Relaxed structures: MgTiIrZn

Superlattices of MgTiIrZn and MgVIrZn were built with (110) interfaces. Each has n planes of Ti and then n of V, and n was varied. Each stands free: its atoms and lattice relaxed, so the two kinds of layer share one in-plane lattice. The two pure crystals are given unstrained, in the same structure.

MgTiIrZn (F-43m), relaxed in PBEsol (VASP):
{"group": "F-43m", "cell": {"a": 6.201}, "sites": [["Ir", "4c", 0.25, 0.25, 0.25], ["Mg", "4a", 0, 0, 0], ["Ti", "4b", 0, 0, 0.5], ["Zn", "4d", 0.25, 0.25, 0.75]]}

MgTiIrZn (F-43m), relaxed in SG4 (VASP):
{"group": "F-43m", "cell": {"a": 6.203}, "sites": [["Ir", "4c", 0.25, 0.25, 0.25], ["Mg", "4a", 0, 0, 0], ["Ti", "4b", 0, 0, 0.5], ["Zn", "4d", 0.25, 0.25, 0.75]]}

MgTiIrZn (F-43m), relaxed in LDA (our DFT code):
{"group": "F-43m", "cell": {"a": 6.137}, "sites": [["Ir", "4c", 0.25, 0.25, 0.25], ["Mg", "4a", 0, 0, 0], ["Ti", "4b", 0, 0, 0.5], ["Zn", "4d", 0.25, 0.25, 0.75]]}

MgTiIrZn (F-43m), relaxed in HSE06 (our DFT code):
{"group": "F-43m", "cell": {"a": 6.227}, "sites": [["Ir", "4c", 0.25, 0.25, 0.25], ["Mg", "4a", 0, 0, 0], ["Ti", "4b", 0, 0, 0.5], ["Zn", "4d", 0.25, 0.25, 0.75]]}

Mg2TiVIr2Zn2 (P-4m2), 1 + 1 superlattice, relaxed in PBEsol (VASP):
{"group": "P-4m2", "cell": {"a": 4.343, "c": 6.151}, "sites": [["Ir", "2g", 0, 0.5, 0.7397], ["Mg", "1a", 0, 0, 0], ["Mg", "1c", 0.5, 0.5, 0.5], ["Ti", "1b", 0.5, 0.5, 0], ["V", "1d", 0, 0, 0.5], ["Zn", "2g", 0, 0.5, 0.2575]]}

Mg2TiVIr2Zn2 (P-4m2), 1 + 1 superlattice, relaxed in SG4 (VASP):
{"group": "P-4m2", "cell": {"a": 4.344, "c": 6.154}, "sites": [["Ir", "2g", 0, 0.5, 0.7396], ["Mg", "1a", 0, 0, 0], ["Mg", "1c", 0.5, 0.5, 0.5], ["Ti", "1b", 0.5, 0.5, 0], ["V", "1d", 0, 0, 0.5], ["Zn", "2g", 0, 0.5, 0.2575]]}

Mg2TiVIr2Zn2 (P-4m2), 1 + 1 superlattice, relaxed in LDA (our DFT code):
{"group": "P-4m2", "cell": {"a": 4.299, "c": 6.089}, "sites": [["Ir", "2g", 0, 0.5, 0.7397], ["Mg", "1a", 0, 0, 0], ["Mg", "1c", 0.5, 0.5, 0.5], ["Ti", "1b", 0.5, 0.5, 0], ["V", "1d", 0, 0, 0.5], ["Zn", "2g", 0, 0.5, 0.2575]]}

Mg2TiVIr2Zn2 (P-4m2), 1 + 1 superlattice, relaxed in HSE06 (our DFT code):
{"group": "P-4m2", "cell": {"a": 4.356, "c": 6.181}, "sites": [["Ir", "2g", 0, 0.5, 0.7374], ["Mg", "1a", 0, 0, 0], ["Mg", "1c", 0.5, 0.5, 0.5], ["Ti", "1b", 0.5, 0.5, 0], ["V", "1d", 0, 0, 0.5], ["Zn", "2g", 0, 0.5, 0.2596]]}

Mg2TiVIr2Zn2 (Pmn21), 2 + 2 superlattice, relaxed in PBEsol (VASP):
{"group": "Pmn2_1", "cell": {"a": 4.345, "b": 8.699, "c": 6.139}, "sites": [["Ir", "2a", 0, 0.1196, 0.2436], ["Ir", "2a", 0, 0.6317, 0.2565], ["Mg", "2a", 0, 0.3778, 0.002], ["Mg", "2a", 0, 0.8737, 0.9976], ["Ti", "2a", 0, 0.3742, 0.5004], ["V", "2a", 0, 0.878, 0.4999], ["Zn", "2a", 0, 0.1237, 0.7565], ["Zn", "2a", 0, 0.6293, 0.7435]]}

Mg2TiVIr2Zn2 (Pmn21), 2 + 2 superlattice, relaxed in SG4 (VASP):
{"group": "Pmn2_1", "cell": {"a": 4.346, "b": 8.701, "c": 6.141}, "sites": [["Ir", "2a", 0, 0.1197, 0.2436], ["Ir", "2a", 0, 0.6317, 0.2565], ["Mg", "2a", 0, 0.3778, 0.002], ["Mg", "2a", 0, 0.8737, 0.9976], ["Ti", "2a", 0, 0.3742, 0.5004], ["V", "2a", 0, 0.878, 0.5], ["Zn", "2a", 0, 0.1238, 0.7565], ["Zn", "2a", 0, 0.6293, 0.7435]]}

Mg2TiVIr2Zn2 (Pmn21), 2 + 2 superlattice, relaxed in LDA (our DFT code):
{"group": "Pmn2_1", "cell": {"a": 4.3, "b": 8.609, "c": 6.077}, "sites": [["Ir", "2a", 0, 0.1196, 0.2436], ["Ir", "2a", 0, 0.6318, 0.2566], ["Mg", "2a", 0, 0.3779, 0.002], ["Mg", "2a", 0, 0.8737, 0.9976], ["Ti", "2a", 0, 0.3741, 0.5002], ["V", "2a", 0, 0.8781, 0.5001], ["Zn", "2a", 0, 0.1238, 0.7567], ["Zn", "2a", 0, 0.6294, 0.7432]]}

MgVIrZn (F-43m), relaxed in PBEsol (VASP):
{"group": "F-43m", "cell": {"a": 6.086}, "sites": [["Ir", "4c", 0.25, 0.25, 0.25], ["Mg", "4a", 0, 0, 0], ["V", "4b", 0, 0, 0.5], ["Zn", "4d", 0.25, 0.25, 0.75]]}

MgVIrZn (F-43m), relaxed in SG4 (VASP):
{"group": "F-43m", "cell": {"a": 6.088}, "sites": [["Ir", "4c", 0.25, 0.25, 0.25], ["Mg", "4a", 0, 0, 0], ["V", "4b", 0, 0, 0.5], ["Zn", "4d", 0.25, 0.25, 0.75]]}

MgVIrZn (F-43m), relaxed in LDA (our DFT code):
{"group": "F-43m", "cell": {"a": 6.024}, "sites": [["Ir", "4c", 0.25, 0.25, 0.25], ["Mg", "4a", 0, 0, 0], ["V", "4b", 0, 0, 0.5], ["Zn", "4d", 0.25, 0.25, 0.75]]}

MgVIrZn (F-43m), relaxed in HSE06 (our DFT code):
{"group": "F-43m", "cell": {"a": 6.1}, "sites": [["Ir", "4c", 0.25, 0.25, 0.25], ["Mg", "4a", 0, 0, 0], ["V", "4b", 0, 0, 0.5], ["Zn", "4d", 0.25, 0.25, 0.75]]}
